Computed properties of LaZnSi2 (P21/m)

LaZnSi2 was derived from LaZnGe2 (P21/m) by replacing Ge by Si.

How was it computed?
VASP relaxed the cell in PBEsol, with PBE PAW potentials (Si, Zn, La), a 500 eV cutoff, Gaussian smearing of 0.1 eV. A copy was also relaxed with the machine-learned potential SevenNet-0.

Computing times, on virtual CPUs of a shared Intel Xeon server
Method | k-points | One run
PBEsol (VASP) | 9×9×5 | 5.5 min on 4 CPUs
SevenNet-0 | n/a | under 1 s on 1 CPU
One run is the wall time to compute the 8-atom cell from scratch, at fixed geometry with those k-points, plus any analysis of its bands, orbitals and charges, which differs between methods.

The relaxed crystal lies within 0.1 Å of the higher symmetry Cmcm. In a test of crystals so near a higher symmetry, about one in twenty had stopped over 1 meV per atom short of its minimum. The density of states is a broadened average over interpolated bands, and can be 20% or more from the value at the Fermi level itself.

What does the calculation predict?
Property | PBEsol | SevenNet-0
Formation energy (eV/atom) | −0.538 | −0.532
Volume per atom (Å³) | 19.36 | 19.93
Density of states at E_F (states/eV per atom) | 0.36 | n/a

It has no band gap in PBEsol. r2SCAN in the program GPAW has no result, as it didn't converge within the allowed steps.

What is known of its stability?
At 0 K, SevenNet-0 finds it unstable, with imaginary vibration at the zone centre (down to 42i cm⁻¹).

Where are the atoms?
data_LaZnSi2
_symmetry_space_group_name_H-M 'P21/m'
_symmetry_Int_Tables_number 11
_cell_length_a 4.343
_cell_length_b 4.256
_cell_length_c 8.654
_cell_angle_alpha 90
_cell_angle_beta 104.51
_cell_angle_gamma 90
loop_
_atom_site_label
_atom_site_fract_x
_atom_site_fract_y
_atom_site_fract_z
Zn1 0.3258 0.25 0.6502
Si1 0.5314 0.75 0.0638
Si2 0.248 0.75 0.4976
La1 0.1027 0.25 0.2059